Computed properties of Ga2Al2PBi3 (R3m)

Ga2Al2PBi3 was built from Ga2Al2PSb3 (R3m; itself made from AlSb by substitution) by replacing Sb by Bi.

How was it computed?
Structure relaxed by r2SCAN in our DFT code. Relaxed separately: PBEsol (our DFT code) and the machine-learned potential PET-MAD-S 1.6.

Computing times, on virtual CPUs of a shared AMD EPYC server
Method | k-points | One run
r2SCAN (our DFT code) | 10×10×10 | 2.8 min on 2 CPUs
r2SCAN (VASP) | 10×10×10 | not given
PBEsol (our DFT code) | 10×10×10 | 2.2 min on 1 CPU
MVS (VASP) | 10×10×10 | not given
HSE06 (our DFT code) | 8×8×8 | 2.1 min on 16 CPUs
HSE12s (our DFT code) | 8×8×8 | 84 s on 16 CPUs
PET-MAD-S 1.6 | n/a | under 1 s on 1 CPU
One run is the wall time to compute the 8-atom cell from scratch, at fixed geometry with those k-points, plus any analysis of its bands, orbitals and charges, which differs between methods.

The formation energy's elemental references include orthorhombic P. The density of states is a broadened average over interpolated bands, and can be 20% or more from the value at the Fermi level itself.

Where are the atoms?
The crystal is trigonal (R3m). Its primitive cell in fractional coordinates:
a, b, c = 4.349, 4.349, 14.429 Å; α, β, γ = 90°, 98.67°, 120°
Al 0.5135 0.2567 0.7702
Al 0.4957 0.7479 0.2436
P 0.6244 0.3122 0.9365
Ga 0.9872 0.9936 0.9809
Ga 0.0052 0.5026 0.5078
Bi 0.1328 0.5664 0.6992
Bi 0.625 0.8125 0.4375
Bi 0.1162 0.0581 0.1742

What is known of its stability?
At 0 K, PET-MAD-S 1.6 finds no imaginary vibration in a supercell of 32 atoms.

What does the calculation predict?
Method | Formation energy (eV/atom) | Volume per atom (Å³) | Bulk modulus (GPa) | Density of states at E_F (states/eV per atom)
r2SCAN | −0.052 | 29.09 | n/a | 0.07
PBEsol | 0.043 | 28.82 | n/a | 0.09
PET-MAD-S 1.6 | −0.048 | 29.25 | 48 | n/a

It has no band gap in r2SCAN. It has none in HSE06 or HSE12s either.